Orthorhombic Ta2WMoSi8 from first principles

The starting structure is that of WSi2 (I4/mmm), with 1/2 of the W replaced by Ta and 1/4 of the W replaced by Mo in one ordered arrangement.

PBE: plane-wave DFT (GPAW), gave the structure
PET-OMat-S: machine-learned potential, relaxed for itself

Computing times, on virtual CPUs of a shared server
Method | k-points | One run
PBE (GPAW) | 9×9×4 | 1.8 min on 6 CPUs
PET-OMat-S | n/a | under 1 s on 1 CPU
One run is the wall time to compute the 12-atom cell from scratch, at fixed geometry with those k-points, plus any analysis of its bands, orbitals and charges, which differs between methods.

The density of states is a broadened average over interpolated bands, and can be 20% or more from the value at the Fermi level itself.

The crystal is orthorhombic (Cmm2). Its primitive cell in fractional coordinates:
a, b, c = 4.633, 4.633, 9.209 Å; α, β, γ = 90°, 90°, 120.24°
Si 0.3339 0.6661 0.9986
Si 0.6661 0.3339 0.9986
Si 0.8333 0.1667 0.2472
Si 0.1667 0.8333 0.2472
Si 0.3331 0.6669 0.5022
Si 0.6669 0.3331 0.5022
Si 0.8339 0.1661 0.7521
Si 0.1661 0.8339 0.7521
Mo 0 0 0.998
Ta 0.5 0.5 0.2501
Ta 0 0 0.5002
W 0.5 0.5 0.7516

Property | PBE | PET-OMat-S
Formation energy (eV/atom) | −0.401 | −0.397
Volume per atom (Å³) | 14.23 | 14.19
Bulk modulus (GPa) | n/a | 191
Density of states within 0.4 eV of E_F (states/eV per atom) | 0.25 | n/a

It has no band gap in PBE.

At 0 K, PET-OMat-S finds no imaginary vibration in a supercell of 48 atoms.